Crystal record: B8P6SbAs (Amm2)

B8P6SbAs was derived from B4P3As (I-42m; itself made from BP by substitution) by replacing 50% of the As by Sb in an ordered pattern.

How was it computed?
Structure relaxed by HSE06 in the program VASP. Relaxed separately: r2SCAN (VASP).

Computing times, on virtual CPUs of a shared AMD EPYC server
Method | k-points | One run
HSE06 (VASP) | 3×3×3 | not given
r2SCAN (VASP) | 5×5×4 | not given
GLLB-SC (GPAW) | 5×5×4 | 8.7 min on 2 CPUs
DD-r2SCANH (VASP) | 3×3×2 | not given
G0W0@r2SCAN (VASP) | 3×3×2 | not given
evGW0@PBEsol (VASP) | 2×2×2 | not given
RPA@r2SCAN (VASP) | n/a | not given
One run is the wall time to compute the 16-atom cell from scratch, at fixed geometry with those k-points, plus any analysis of its bands, orbitals and charges, which differs between methods. One run of DD-r2SCANH (VASP) leaves out the run for its permittivity. Semilocal runs correct the energies, forces and stresses of HSE06 (VASP) for a coarse k-mesh, and a single run's time leaves them out. The RPA's time for a cell covers about twenty starts of its program, on the primitive cell and several k-meshes, which count as one run.

Spin-orbit coupling is left out of the properties listed below, though the crystal holds Sb. The formation energy's elemental references include orthorhombic P. The HSE06 k-mesh is coarse, which can put its gap about 0.05 eV off.

What does the calculation predict?
Band gap (eV): HSE06 gives 1.72, r2SCAN gives 1.22
Formation energy (eV/atom): HSE06 gives −0.295, r2SCAN gives −0.292
Volume per atom (Å³): HSE06 gives 12.45, r2SCAN gives 12.58
Harmonic-mean electron mass (m_e): HSE06 gives 0.292, r2SCAN gives 0.298

In HSE06 the gap is indirect; the valence edge is mainly B p and P p. The self-consistent evGW0@PBEsol in the program VASP gives a band gap of 1.65 eV. The tight-binding model GFN1-xTB disagrees on the harmonic-mean electron mass, giving 0.482 m_e.

What is known of its stability?
At 0 K, the machine-learned potential PET-OMat-S finds no imaginary vibration at the zone centre. Its HSE06 energy of mixing from B4P3As and B4P3Sb in the I-42m structure is +7 meV/atom. The RPA's numerical error is about 5 meV per atom in a crystal with a clear gap and 15 in one without, or at times three times that, so it doesn't resolve smaller differences. In RPA@r2SCAN (VASP), at the HSE06 geometry, this crystal's formation energy from the elements is −0.326 eV/atom, and its energy of mixing from B4P3As and B4P3Sb in the I-42m structure is 6.1 meV/atom.

Where are the atoms?
The crystal is orthorhombic (Amm2). Its primitive cell in fractional coordinates:
a, b, c = 5.675, 5.675, 6.559 Å; α, β, γ = 90°, 90°, 70.6°
B 0.3645 0.9071 0
B 0.8642 0.3872 0.5
B 0.3661 0.3661 0.7261
B 0.8725 0.8725 0.2411
B 0.9071 0.3645 0
B 0.3872 0.8642 0.5
B 0.8725 0.8725 0.7589
B 0.3661 0.3661 0.2739
P 0.002 0.002 0
P 0.4983 0.4983 0.5
P 0.001 0.4989 0.7465
P 0.4989 0.001 0.2535
P 0.4989 0.001 0.7465
P 0.001 0.4989 0.2535
Sb 0.4998 0.4998 0
As 0.9999 0.9999 0.5